Relaxed structures: NaLuS2

In NaLuS2, one Na atom in 7 was replaced by K or Cd. All runs used one cell of 28 atoms, in which the atoms and the lattice relaxed.

NaLuS2 (R-3m), relaxed in r2SCAN+SOC:
{"group": "R-3m", "cell": {"a": 3.882, "c": 19.822}, "sites": [["Lu", "3b", 0, 0, 0.5], ["Na", "3a", 0, 0, 0], ["S", "6c", 0, 0, 0.2414]]}

K substituting for Na in NaLuS2 (R-3m), 1 in 7, relaxed in r2SCAN:
{"group": "R-3", "cell": {"a": 10.315, "c": 20.184}, "sites": [["K", "3a", 0, 0, 0], ["Lu", "3b", 0, 0, 0.5], ["Lu", "18f", 0.0497, 0.811, 0.1666], ["Na", "18f", 0.0457, 0.8099, 0.6669], ["S", "6c", 0, 0, 0.2401], ["S", "18f", 0.0464, 0.8094, 0.4258], ["S", "18f", 0.0493, 0.8058, 0.9055]]}

K substituting for Na in NaLuS2 (R-3m), 1 in 7, relaxed in PBE:
{"group": "R-3", "cell": {"a": 10.364, "c": 20.381}, "sites": [["K", "3a", 0, 0, 0], ["Lu", "3b", 0, 0, 0.5], ["Lu", "18f", 0.0496, 0.8109, 0.1666], ["Na", "18f", 0.0457, 0.8099, 0.6668], ["S", "6c", 0, 0, 0.2397], ["S", "18f", 0.0464, 0.8094, 0.4262], ["S", "18f", 0.0492, 0.8059, 0.9051]]}

K substituting for Na in NaLuS2 (R-3m), 1 in 7, relaxed in r2SCAN+SOC:
{"group": "R-3", "cell": {"a": 10.308, "c": 20.182}, "sites": [["K", "3a", 0, 0, 0], ["Lu", "3b", 0, 0, 0.5], ["Lu", "18f", 0.0497, 0.2387, 0.1666], ["Na", "18f", 0.0457, 0.2359, 0.6669], ["S", "6c", 0, 0, 0.2401], ["S", "18f", 0.0464, 0.237, 0.4259], ["S", "18f", 0.0493, 0.2435, 0.9055]]}

Cd substituting for Na in NaLuS2 (R-3m), 1 in 7, relaxed in r2SCAN (doubtful):
{"group": "R-3", "cell": {"a": 10.239, "c": 19.919}, "sites": [["Cd", "3a", 0, 0, 0], ["Lu", "3b", 0, 0, 0.5], ["Lu", "18f", 0.0482, 0.2386, 0.1688], ["Na", "18f", 0.0482, 0.2395, 0.6662], ["S", "6c", 0, 0, 0.2433], ["S", "18f", 0.046, 0.2377, 0.4251], ["S", "18f", 0.0468, 0.2326, 0.9081]]}

Cd substituting for Na in NaLuS2 (R-3m), 1 in 7, relaxed in PBE:
{"group": "R-3", "cell": {"a": 10.301, "c": 20.212}, "sites": [["Cd", "3a", 0, 0, 0], ["Lu", "3b", 0, 0, 0.5], ["Lu", "18f", 0.0486, 0.8102, 0.1685], ["Na", "18f", 0.0488, 0.8084, 0.6663], ["S", "6c", 0, 0, 0.2425], ["S", "18f", 0.0461, 0.8086, 0.4257], ["S", "18f", 0.0472, 0.8131, 0.9068]]}

Cd substituting for Na in NaLuS2 (R-3m), 1 in 7, relaxed in r2SCAN+SOC:
{"group": "R-3", "cell": {"a": 10.232, "c": 19.915}, "sites": [["Cd", "3a", 0, 0, 0], ["Lu", "3b", 0, 0, 0.5], ["Lu", "18f", 0.0482, 0.2386, 0.1688], ["Na", "18f", 0.0482, 0.2396, 0.6662], ["S", "6c", 0, 0, 0.2433], ["S", "18f", 0.046, 0.2377, 0.4251], ["S", "18f", 0.0468, 0.2326, 0.9081]]}
